IrPt4Ni7 (P-3m1)

The starting structure is a calculated one from the Alexandria database (agm006053480).

Our DFT code relaxed the cell in PBEsol, with our DFT code's soft PAW datasets, plane waves to 420 eV, Gaussian smearing of 0.1 eV. That geometry also served for r2SCAN (VASP). A copy was also relaxed with the machine-learned potential MACE-MPA-0 and TM (VASP).

Computing times, on virtual CPUs of a shared Intel Xeon server
Method | k-points | One run
PBEsol (our DFT code) | 14×14×1 | 2 min on 1 CPU
r2SCAN (VASP) | 14×14×1 | not given
TM (VASP) | 14×14×1 | not given
HSE06 (our DFT code) | 13×13×1 | 1.8 min on 12 CPUs
MACE-MPA-0 | n/a | under 1 s on 1 CPU
PBEsol+DMFT (w2dynamics) | 14×14×2 | not given
One run is the wall time to compute the 12-atom cell from scratch, at fixed geometry with those k-points, plus any analysis of its bands, orbitals and charges, which differs between methods. DMFT's k-points and times are for primitive cells, which can have fewer atoms, and one run covers its bands and all the iterations of its loop.

TM is Tao and Mo's meta-GGA, which comes from an expansion of the density matrix. The density of states is a broadened average over interpolated bands, and can be 20% or more from the value at the Fermi level itself. The spins were started parallel, and another order may lie lower.

data_IrPt4Ni7
_symmetry_space_group_name_H-M 'P-3m1'
_symmetry_Int_Tables_number 164
_cell_length_a 2.647
_cell_length_b 2.647
_cell_length_c 24.803
_cell_angle_alpha 90
_cell_angle_beta 90
_cell_angle_gamma 120
loop_
_atom_site_label
_atom_site_fract_x
_atom_site_fract_y
_atom_site_fract_z
Ni1 0 0 0
Ni2 0 0 0.2464
Ni3 0.3333 0.6667 0.171
Ni4 0.3333 0.6667 0.4181
Ir1 0 0 0.5
Pt1 0.6667 0.3333 0.3322
Pt2 0.6667 0.3333 0.0853

Property | PBEsol | MACE-MPA-0 | r2SCAN | TM
Formation energy (eV/atom) | −0.002 | −0.009 | n/a | −0.007
Bulk modulus (GPa) | 255 | 231 | n/a | n/a
Density of states within 0.4 eV of E_F (states/eV per atom) | 1.48 | n/a | 0.96 | 1.23
Shear modulus (GPa) | 115 | 97 | n/a | n/a

The hybrid HSE06 in our DFT code disagrees on the density of states within 0.4 eV of E_F, giving 0.34 states/eV per atom.

At 0 K, PBEsol finds no imaginary vibration at the zone centre, though the hybrid HSE06 in our DFT code finds it unstable, with imaginary vibration at the zone centre (down to 247i cm⁻¹).